Relaxed structures: Li2Te

Films of Li2Te with (111) faces were cut to different thicknesses. Each has the bulk's composition, and bare surfaces. The in-plane lattice was held at the bulk's, and all atoms relaxed.

The (111) surface of Li2Te (Fm-3m), 3.7 Å film, relaxed in PBEsol (VASP):
3
Lattice="4.559 0 0 -2.2795 3.9482 0 0 0 14.8613" pbc="T T F"
Li 0 0 6.68
Te 0 2.632 7.431
Li 2.28 1.316 8.182

The (111) surface of Li2Te (Fm-3m), 7.4 Å film, relaxed in PBEsol (VASP):
6
Lattice="4.559 0 0 -2.2795 3.9482 0 0 0 18.5838" pbc="T T F"
Li 0 0 6.731
Te 0 2.632 7.384
Li 2.28 1.316 8.409
Li 0 2.632 10.174
Te 2.28 1.316 11.199
Li 0 0 11.853

The (111) surface of Li2Te (Fm-3m), 11.2 Å film, relaxed in PBEsol (VASP):
9
Lattice="4.559 0 0 -2.2795 3.9482 0 0 0 22.3064" pbc="T T F"
Li 0 0 6.729
Te 0 2.632 7.386
Li 2.28 1.316 8.383
Li 0 2.632 10.199
Te 2.28 1.316 11.153
Li 0 0 12.107
Li 2.28 1.316 13.923
Te 0 0 14.92
Li 0 2.632 15.578

The (111) surface of Li2Te (Fm-3m), 14.9 Å film, relaxed in PBEsol (VASP):
12
Lattice="4.559 0 0 -2.2795 3.9482 0 0 0 26.029" pbc="T T F"
Li 0 0 6.721
Te 0 2.632 7.381
Li 2.28 1.316 8.38
Li 0 2.632 10.193
Te 2.28 1.316 11.153
Li 0 0 12.08
Li 2.28 1.316 13.949
Te 0 0 14.876
Li 0 2.632 15.836
Li 0 0 17.649
Te 0 2.632 18.648
Li 2.28 1.316 19.308
